Relaxed structures: SnS

A uniaxial stress strained SnS along [001]. Positive strain is tensile. The atoms and the rest of the lattice relaxed, so that the only stress is the imposed one.

SnS (Cmcm), -2.4% uniaxial strain along [001], relaxed in rev-vdW-DF2 (VASP):
{"group": "Cmcm", "cell": {"a": 4.133, "b": 11.546, "c": 4.003}, "sites": [["S", "4c", 0, 0.3506, 0.75], ["Sn", "4c", 0, 0.1247, 0.75]]}

SnS (Cmcm), -1.2% uniaxial strain along [001], relaxed in rev-vdW-DF2 (VASP):
{"group": "Cmcm", "cell": {"a": 4.109, "b": 11.529, "c": 4.052}, "sites": [["S", "4c", 0, 0.3509, 0.75], ["Sn", "4c", 0, 0.1249, 0.75]]}

SnS (Cmcm), +1.2% uniaxial strain along [001], relaxed in rev-vdW-DF2 (VASP):
{"group": "Cmcm", "cell": {"a": 4.063, "b": 11.496, "c": 4.151}, "sites": [["S", "4c", 0, 0.3515, 0.25], ["Sn", "4c", 0, 0.1253, 0.25]]}

SnS (Cmcm), +2.4% uniaxial strain along [001], relaxed in rev-vdW-DF2 (VASP):
{"group": "Cmcm", "cell": {"a": 4.041, "b": 11.477, "c": 4.2}, "sites": [["S", "4c", 0, 0.352, 0.25], ["Sn", "4c", 0, 0.1255, 0.25]]}

SnS (Cmcm), +2.4% uniaxial strain along [001], other dimensions held, relaxed in rev-vdW-DF2 (VASP):
{"group": "Cmcm", "cell": {"a": 4.086, "b": 11.513, "c": 4.2}, "sites": [["S", "4c", 0, 0.352, 0.25], ["Sn", "4c", 0, 0.1265, 0.25]]}
